Relaxed structures: MgS

Films of MgS with (10-10) faces were cut to different thicknesses. Each has the bulk's composition, and bare surfaces. The in-plane lattice was held at the bulk's, and all atoms relaxed.

The (10-10) surface of MgS (P63mc), 3.5 Å film, relaxed in PBE (VASP):
12
Lattice="4.0329 0 0 0 19.6476 0 0 0 15.3284" pbc="T T F"
S 0 4.132 5.197
Mg 0 6.317 6.004
S 2.016 7.495 6.551
Mg 2.016 9.821 6.59
S 0 11.142 6.571
Mg 0 2.844 7.003
Mg 0 12.667 8.326
Mg 2.016 19.644 8.739
S 0 1.318 8.757
S 2.016 17.319 8.778
Mg 0 16.141 9.324
S 0 13.956 10.131
